Relaxed structures: Cs2NaBiF6

In Cs2NaBiF6, every Bi atom was replaced by Mn, Y or In. Each began in the structure of Cs2NaBiF6, and the atoms and the lattice relaxed within its symmetry.

Cs2NaMnF6 (Fm-3m), spin-polarized, unstable to distortion according to a learned potential, relaxed in PBE (VASP):
{"group": "Fm-3m", "cell": {"a": 8.863}, "sites": [["Cs", "8c", 0.25, 0.25, 0.25], ["F", "24e", 0, 0, 0.2232], ["Mn", "4a", 0, 0, 0], ["Na", "4b", 0, 0, 0.5]]}

Cs2NaYF6 (Fm-3m), held on the lattice of Cs2NaBiF6, relaxed in PBE (VASP):
{"group": "Fm-3m", "cell": {"a": 9.34}, "sites": [["Cs", "8c", 0.25, 0.25, 0.25], ["F", "24e", 0, 0, 0.2357], ["Na", "4b", 0, 0, 0.5], ["Y", "4a", 0, 0, 0]]}
